Computed properties of AgCuCoSn (R3m)

AgCuCoSn was derived from AgCuNiSn (R3m; itself made from Cu3Sn by substitution) by replacing Ni by Co.

How was it computed?
We optimised the atoms and lattice with plane-wave PBEsol, keeping the symmetry. For comparison we relaxed it with the machine-learned potential PET-OMat-S.

Computing times, on virtual CPUs of a shared Intel Xeon (Granite Rapids) server
Method | k-points | One run
PBEsol | 11×11×11 | 1.9 min on 12 CPUs
PET-OMat-S | n/a | under 1 s on 1 CPU
One run is the wall time to compute the 8-atom cell from scratch, at fixed geometry with those k-points, plus any analysis of its bands, orbitals and charges, which differs between methods.

A machine-learned potential finds that this structure, once disturbed, distorts and gains at least 34 meV per atom. The density of states is a broadened average over interpolated bands, and can be 20% or more from the value at the Fermi level itself. Bulk AgCuCoSn was computed with parallel spins. At its relaxed geometry under PBEsol, one antiparallel start ends within 15 meV per magnetic atom, so the true order is left open.

Where are the atoms?
The crystal is trigonal (R3m). Its primitive cell in fractional coordinates:
a, b, c = 4.316, 4.316, 7.794 Å; α, β, γ = 90°, 106.07°, 120°
Co 0.4983 0.2492 0.7475
Co 0.7604 0.8802 0.6405
Cu 0.7321 0.3661 0.0982
Cu 0.2526 0.6263 0.8788
Ag 0.4916 0.7458 0.2374
Ag 0.2532 0.1266 0.3798
Sn 0.9876 0.9938 0.9814
Sn 0.0242 0.5121 0.5363

What is known of its stability?
At 0 K, PET-OMat-S finds it unstable, with imaginary vibration at the zone centre (down to 32i cm⁻¹). In PBEsol it is unstable against its elements.

What does the calculation predict?
Property | PBEsol | PET-OMat-S
Formation energy (eV/atom) | 0.162 | 0.163
Spin moment per atom (μB) | 0.29 | n/a
Volume per atom (Å³) | 14.89 | 15.73
Density of states at E_F (states/eV per atom) | 0.93 | n/a

It has no band gap in PBEsol, and the states at the Fermi level are mainly Co d.